Trigonal CsZnBiBr6 from first principles

CsZnBiBr6 was built from CsCaBiBr6 (P312) by rearranging the Ca and Bi atoms into a pattern of space group P-31c, then replacing Ca by Zn.

How was it computed?
The geometry is from HSE06 (VASP, 450 eV cutoff) under symmetry constraints. Values from r2SCAN (VASP) and the machine-learned potential PET-MAD-S 1.6 follow a separate relaxation.

Computing times, on virtual CPUs of a shared Intel Xeon server
Method | k-points | One run
HSE06 (VASP) | 2×2×1 | 9.1 min on 2 CPUs
r2SCAN (VASP) | 4×4×2 | 3.5 min on 12 CPUs
LAK (VASP) | 4×4×2 | 19 min on 4 CPUs
TM (VASP) | 4×4×2 | 12 min on 4 CPUs
DD-RSH-CAM (VASP) | 2×2×1 | 3.9 min on 6 CPUs
PET-MAD-S 1.6 | n/a | under 1 s on 1 CPU
One run is the wall time to compute the 18-atom cell from scratch, at fixed geometry with those k-points, plus any analysis of its bands, orbitals and charges, which differs between methods. One run of DD-RSH-CAM (VASP) leaves out the run for its permittivity. Semilocal runs correct the energies, forces and stresses of HSE06 (VASP) for a coarse k-mesh, and a single run's time leaves them out.

Spin-orbit coupling is left out of the properties listed below, though the crystal holds Bi. The formation energy's elemental references include the Br2 molecule. The HSE06 k-mesh is coarse, which can put its gap about 0.05 eV off.

Where are the atoms?
data_CsZnBiBr6
_symmetry_space_group_name_H-M 'P-31c'
_symmetry_Int_Tables_number 163
_cell_length_a 7.173
_cell_length_b 7.173
_cell_length_c 16.334
_cell_angle_alpha 90
_cell_angle_beta 90
_cell_angle_gamma 120
loop_
_atom_site_label
_atom_site_fract_x
_atom_site_fract_y
_atom_site_fract_z
Zn1 0.3333 0.6667 0.25
Bi1 0.6667 0.3333 0.25
Br1 0.0237 0.3834 0.346
Cs1 0 0 0

Cs has 6 Br at 3.67 Å; Zn has 6 Br at 2.65 Å; Bi has 6 Br at 2.87 Å.

What is known of its stability?
At 0 K, PET-MAD-S 1.6 finds a vibration that is very soft or unstable.

What does the calculation predict?
Property | HSE06 | r2SCAN | PET-MAD-S 1.6
Band gap (eV) | 4.30 | 3.81 | n/a
Formation energy (eV/atom) | −1.181 | −1.282 | −1.292
Volume per atom (Å³) | 40.43 | 39.94 | 39.70
Bulk modulus (GPa) | n/a | n/a | 18
Harmonic-mean electron mass (m_e) | 0.988 | 1.072 | n/a
Harmonic-mean hole mass (m_e) | 6.08 | 4.89 | n/a

In HSE06 the gap is indirect; the conduction edge is mainly Bi p and Br p. The hybrid DD-RSH-CAM in the program VASP disagrees on the band gap, giving 5.42 eV.